Cubic RuRhP from first principles

RuRhP was built from RuPdP (F-43m) by replacing Pd by Rh.

The geometry is from r2SCAN (our DFT code, 500 eV cutoff) under symmetry constraints. Values from the hybrid HSE06 (our DFT code) follow a separate relaxation.

Computing times, on virtual CPUs of a shared Intel Xeon server
Method | k-points | One run
r2SCAN (our DFT code) | 12×12×12 | 25 s on 1 CPU
r2SCAN+SOC (our DFT code) | 12×12×12 | 75 s on 1 CPU
MS0 (VASP) | 12×12×12 | not given
HSE06 (our DFT code) | 10×10×10 | 57 s on 4 CPUs
HSE12 (our DFT code) | 10×10×10 | 54 s on 4 CPUs
RPA@r2SCAN (VASP) | n/a | not given
PBEsol+DMFT (w2dynamics) | 18×18×18 | not given
One run is the wall time to compute the 3-atom cell from scratch, at fixed geometry with those k-points, plus any analysis of its bands, orbitals and charges, which differs between methods. The RPA's time for a cell covers about twenty starts of its program, on the primitive cell and several k-meshes, which count as one run. DMFT's k-points and times are for primitive cells, which can have fewer atoms, and one run covers its bands and all the iterations of its loop.

The formation energy's elemental references include orthorhombic P. The plasma energy is the unscreened one, from the bands' slopes on the Fermi surface, which was sampled on a fine grid of its own, and not on the k-mesh. It is not the plasmon's energy, which is shifted by transitions between bands. Among metals that have been measured, Drude fits to optical data mostly come within 10% of such values for simple and noble metals. They are up to about 40% lower for transition metals and their compounds, and lower still for strongly correlated ones. The resistivity is only the part that phonons cause in a perfect, ordered crystal, by the Boltzmann equation with harmonic phonons and no thermal expansion. In tests, half of 74 compounds measured 1.1 to 2 times r2SCAN's value, or 1.2 to 2.1 times PBEsol's, in part from their defects. A quarter measured more, carbides often several times as much, and a few about a third less than was computed. HSE06 tends to make a metal's bands too wide and its moments too large, so a GGA is often nearer to measurement.

data_RuRhP
_symmetry_space_group_name_H-M 'F-43m'
_symmetry_Int_Tables_number 216
_cell_length_a 5.51
_cell_length_b 5.51
_cell_length_c 5.51
_cell_angle_alpha 90
_cell_angle_beta 90
_cell_angle_gamma 90
loop_
_atom_site_label
_atom_site_fract_x
_atom_site_fract_y
_atom_site_fract_z
P1 0.25 0.25 0.25
Ru1 0 0 0
Rh1 0 0 0.5

Property | r2SCAN | HSE06
Formation energy (eV/atom) | −0.606 | −0.722
Volume per atom (Å³) | 13.94 | 13.68
Resistivity from phonons at 300 K (mean over directions), in μΩ cm | 12.3 | n/a
Drude plasma energy (mean over directions), in eV | 7.46 | n/a

It has no band gap in r2SCAN, and the states at the Fermi level are mainly Ru d and Rh d. It has none in HSE06 or HSE12 either. Dynamical mean-field theory (PBEsol+DMFT in w2dynamics; U = 4.5 eV and J = 0.67 eV on Rh d; U = 4.7 eV and J = 0.62 eV on Ru d; a static U of 2 eV on P p) describes the paramagnet at 600 K. Such results depend on U and J, and some true Mott insulators stay metals. The paramagnet is a Fermi liquid. It has a mass enhancement of 1.2 and no large unscreened d moment.

At 0 K, r2SCAN finds no imaginary vibration in a supercell of 192 atoms. The RPA's numerical error is about 5 meV per atom in a crystal with a clear gap and 15 in one without, or at times three times that, so it doesn't resolve smaller differences. In RPA@r2SCAN (VASP), at the r2SCAN geometry, this crystal's formation energy from the elements is −0.457 eV/atom.